Relaxed structures: NbWRuCo5

In NbWRuCo5, every Co atom was replaced by Ni or Cu. Each began in the structure of NbWRuCo5, and the atoms and the lattice relaxed within its symmetry.

NbWRuCo5 (Pmm2), relaxed in PBEsol (VASP):
{"group": "Pmm2", "cell": {"a": 3.609, "b": 3.626, "c": 7.235}, "sites": [["Co", "1b", 0, 0.5, 0.2428], ["Co", "1b", 0, 0.5, 0.7556], ["Co", "1c", 0.5, 0, 0.7549], ["Co", "1d", 0.5, 0.5, 0.5071], ["Co", "1d", 0.5, 0.5, 0.9931], ["Nb", "1a", 0, 0, 0.5068], ["Ru", "1c", 0.5, 0, 0.2456], ["W", "1a", 0, 0, 0.994]]}

NbWRuCo5 (Pmm2), relaxed in SG4 (VASP):
{"group": "Pmm2", "cell": {"a": 3.611, "b": 3.629, "c": 7.239}, "sites": [["Co", "1b", 0, 0.5, 0.243], ["Co", "1b", 0, 0.5, 0.7555], ["Co", "1c", 0.5, 0, 0.7548], ["Co", "1d", 0.5, 0.5, 0.5069], ["Co", "1d", 0.5, 0.5, 0.9933], ["Nb", "1a", 0, 0, 0.5067], ["Ru", "1c", 0.5, 0, 0.2457], ["W", "1a", 0, 0, 0.9942]]}

NbWRuNi5 (Pmm2), relaxed in PBEsol (VASP):
{"group": "Pmm2", "cell": {"a": 3.619, "b": 3.73, "c": 7.218}, "sites": [["Nb", "1a", 0, 0, 0.5019], ["Ni", "1b", 0, 0.5, 0.2448], ["Ni", "1b", 0, 0.5, 0.7557], ["Ni", "1c", 0.5, 0, 0.7534], ["Ni", "1d", 0.5, 0.5, 0.505], ["Ni", "1d", 0.5, 0.5, 0.9941], ["Ru", "1c", 0.5, 0, 0.2455], ["W", "1a", 0, 0, 0.9995]]}

NbWRuNi5 (Pmm2), relaxed in SG4 (VASP):
{"group": "Pmm2", "cell": {"a": 3.622, "b": 3.732, "c": 7.222}, "sites": [["Nb", "1a", 0, 0, 0.5018], ["Ni", "1b", 0, 0.5, 0.2449], ["Ni", "1b", 0, 0.5, 0.7557], ["Ni", "1c", 0.5, 0, 0.7534], ["Ni", "1d", 0.5, 0.5, 0.5048], ["Ni", "1d", 0.5, 0.5, 0.9943], ["Ru", "1c", 0.5, 0, 0.2456], ["W", "1a", 0, 0, 0.9995]]}

NbWRuCu5 (Pmm2), unstable to distortion according to a learned potential, relaxed in PBEsol (VASP):
{"group": "Pmm2", "cell": {"a": 3.655, "b": 3.919, "c": 7.331}, "sites": [["Cu", "1b", 0, 0.5, 0.2453], ["Cu", "1b", 0, 0.5, 0.7553], ["Cu", "1c", 0.5, 0, 0.7545], ["Cu", "1d", 0.5, 0.5, 0.5025], ["Cu", "1d", 0.5, 0.5, 0.9963], ["Nb", "1a", 0, 0, 0.4951], ["Ru", "1c", 0.5, 0, 0.2467], ["W", "1a", 0, 0, 0.0041]]}

NbWRuCu5 (Pmm2), unstable to distortion according to a learned potential, relaxed in SG4 (VASP):
{"group": "Pmm2", "cell": {"a": 3.662, "b": 3.916, "c": 7.335}, "sites": [["Cu", "1b", 0, 0.5, 0.2454], ["Cu", "1b", 0, 0.5, 0.7553], ["Cu", "1c", 0.5, 0, 0.7544], ["Cu", "1d", 0.5, 0.5, 0.5026], ["Cu", "1d", 0.5, 0.5, 0.9963], ["Nb", "1a", 0, 0, 0.4951], ["Ru", "1c", 0.5, 0, 0.2466], ["W", "1a", 0, 0, 0.0042]]}

NbWRuCu5 (Pmm2), held on the lattice of NbWRuCo5, relaxed in r2SCAN (VASP):
{"group": "Pmm2", "cell": {"a": 3.622, "b": 3.651, "c": 7.26}, "sites": [["Cu", "1b", 0, 0.5, 0.2466], ["Cu", "1b", 0, 0.5, 0.7535], ["Cu", "1c", 0.5, 0, 0.7529], ["Cu", "1d", 0.5, 0.5, 0.508], ["Cu", "1d", 0.5, 0.5, 0.992], ["Nb", "1a", 0, 0, 0.4973], ["Ru", "1c", 0.5, 0, 0.2479], ["W", "1a", 0, 0, 0.0017]]}

NbWRuCu5 (Pmm2), held on the lattice of NbWRuCo5, relaxed in PBEsol (VASP):
{"group": "Pmm2", "cell": {"a": 3.609, "b": 3.626, "c": 7.235}, "sites": [["Cu", "1b", 0, 0.5, 0.247], ["Cu", "1b", 0, 0.5, 0.7532], ["Cu", "1c", 0.5, 0, 0.7525], ["Cu", "1d", 0.5, 0.5, 0.5074], ["Cu", "1d", 0.5, 0.5, 0.9926], ["Nb", "1a", 0, 0, 0.4972], ["Ru", "1c", 0.5, 0, 0.2482], ["W", "1a", 0, 0, 0.0017]]}

NbWRuCu5 (Pmm2), held on the lattice of NbWRuCo5, relaxed in SG4 (VASP):
{"group": "Pmm2", "cell": {"a": 3.611, "b": 3.629, "c": 7.239}, "sites": [["Cu", "1b", 0, 0.5, 0.2471], ["Cu", "1b", 0, 0.5, 0.7532], ["Cu", "1c", 0.5, 0, 0.7525], ["Cu", "1d", 0.5, 0.5, 0.5073], ["Cu", "1d", 0.5, 0.5, 0.9927], ["Nb", "1a", 0, 0, 0.4973], ["Ru", "1c", 0.5, 0, 0.2482], ["W", "1a", 0, 0, 0.0018]]}
